Orthorhombic Mo5Ag2 from first principles

The starting structure is that of Mo (Im-3m), with 2/7 of the Mo replaced by Ag in one ordered arrangement.

How was it computed?
We optimised the atoms and lattice with plane-wave r2SCAN in VASP, keeping the symmetry. For comparison we relaxed it with PBEsol (VASP) and the machine-learned potential PET-OMat-S.

Computing times, on virtual CPUs of a shared Intel Xeon server
Method | k-points | One run
r2SCAN (VASP) | 14×14×14 | 3.9 min on 16 CPUs
PBEsol (VASP) | 14×14×14 | 3.3 min on 8 CPUs
TPSS (VASP) | 14×14×14 | 34 min on 12 CPUs
PET-OMat-S | n/a | under 1 s on 1 CPU
One run is the wall time to compute the 7-atom cell from scratch, at fixed geometry with those k-points, plus any analysis of its bands, orbitals and charges, which differs between methods.

The density of states is a broadened average over interpolated bands, and can be 20% or more from the value at the Fermi level itself. The k-mesh alone can make changes of about 3% in the density of states, so its trend here is hardly resolved.

Where are the atoms?
The crystal is orthorhombic (Fmmm). Its primitive cell in fractional coordinates:
a, b, c = 2.687, 2.687, 16.397 Å; α, β, γ = 93.29°, 86.71°, 72.64°
Mo 0 0 0
Mo 0.1473 0.8527 0.7054
Mo 0.7155 0.2845 0.5689
Mo 0.2845 0.7155 0.4311
Mo 0.8527 0.1473 0.2946
Ag 0.4267 0.5733 0.1466
Ag 0.5733 0.4267 0.8534

What does the calculation predict?
Property | Method and value
Formation energy (eV/atom) | r2SCAN gives 0.317, PBEsol gives 0.279, PET-OMat-S gives 0.291
Volume per atom (Å³) | r2SCAN gives 16.06, PBEsol gives 15.66, PET-OMat-S gives 16.25
Density of states at E_F (states/eV per atom) | r2SCAN gives 0.66, PBEsol gives 0.68

It has no band gap in r2SCAN, and the states at the Fermi level are mainly Mo d.

What is known of its stability?
At 0 K, PET-OMat-S finds it unstable, with imaginary vibration at the zone centre (down to 40i cm⁻¹). In r2SCAN it is unstable against its elements.